Orthorhombic Rb2Li3VO4 from first principles

The starting structure is that of Cs2Li3GaO4 (Ibam), with Ga replaced by V, and Cs replaced by Rb.

Method
VASP relaxed the atoms and the lattice in PBE+U, with PBE PAW potentials (Li_sv, O, V_pv, Rb_sv), a 520 eV cutoff, Gaussian smearing of 0.05 eV, U = 3.25 eV on V d and 5×5×5 k-points along the computed cell's own vectors. r2SCAN was run once at that geometry, with no U, from the same starting spins. The spins are collinear and spin–orbit coupling is left out, so no moment has an orbital part. An atom's moment is the part within a sphere round it, so the atoms' moments needn't add up to the cell's. In a test, such moments on V to Ni lay typically 0.2 to 0.4 μB from measured ordered moments. In a test, a search of spin orders like the one below ended with antiparallel spins for three in four known antiferromagnets, and with parallel ones for seven in eight ferromagnets.

Computing times, on virtual CPUs of a shared Intel Xeon server
Method | k-points | Work | Runs | Total CPU time
PBE+U (VASP) | 5×5×5 | 1 cell of 20 atoms, relaxed | 4 | 94 min
r2SCAN (VASP) | 5×5×5 | 1 cell of 20 atoms, fixed geometry | 1 | 82 min
A total includes any relaxation, mostly from another method's geometry, and further runs for band edges, spin states, other properties or references, whose cells and meshes can differ.

The PBE+U formation energy is against the pure elements, each relaxed by the same method but with no U on V. It includes the fitted corrections of Wang et al. (2021) that the Materials Project uses: −0.687 eV for each O and −1.700 eV for each V. In a test on known compounds, such values lay typically 0.05 eV per atom from measured enthalpies, and over 0.18 in one case of ten. It doesn't show whether the crystal is stable against other compounds.

Structure
The crystal is orthorhombic, Ibam (No. 72), with a = 5.046 Å, b = 10.018 Å, c = 11.572 Å. These and the sites are of the conventional cell, and the computed one has 20 atoms.

Element | Site | Position | Spin moment in PBE+U (μB) | Spin moment in r2SCAN (μB)
Li | 8g | 0, 0.2601, 1/4 | 0.00 | 0.00
Li | 4b | 0, 1/2, 1/4 | 0.00 | 0.00
O | 16k | 0.2405, 0.1211, 0.1723 | 0.01 | 0.02
V | 4a | 0, 0, 1/4 | 1.82 | 1.75
Rb | 8j | 0.2240, 0.3682, 0 | 0.00 | 0.00

Results
Net spin moment of the 20-atom cell: PBE+U gives 4.00 μB, r2SCAN gives 4.00 μB
Formation energy: PBE+U gives −2.022 eV/atom
Volume: PBE+U gives 14.62 Å³ per atom

In PBE+U the state given has parallel spins, and a gap at the computed k-points. Its spins started with sizes of 3 μB on V. The crystal was first relaxed from a start with parallel spins, and one other pattern of signs was then tried at that geometry. The first state is the one given. The other had antiparallel spins that cancel, and lay within 1 meV per atom of V of it, above or below. So small a difference leaves the true order open. The relaxation kept the symmetry of the atoms and their starting spins. Any distortions of under 0.02 Å were then averaged out.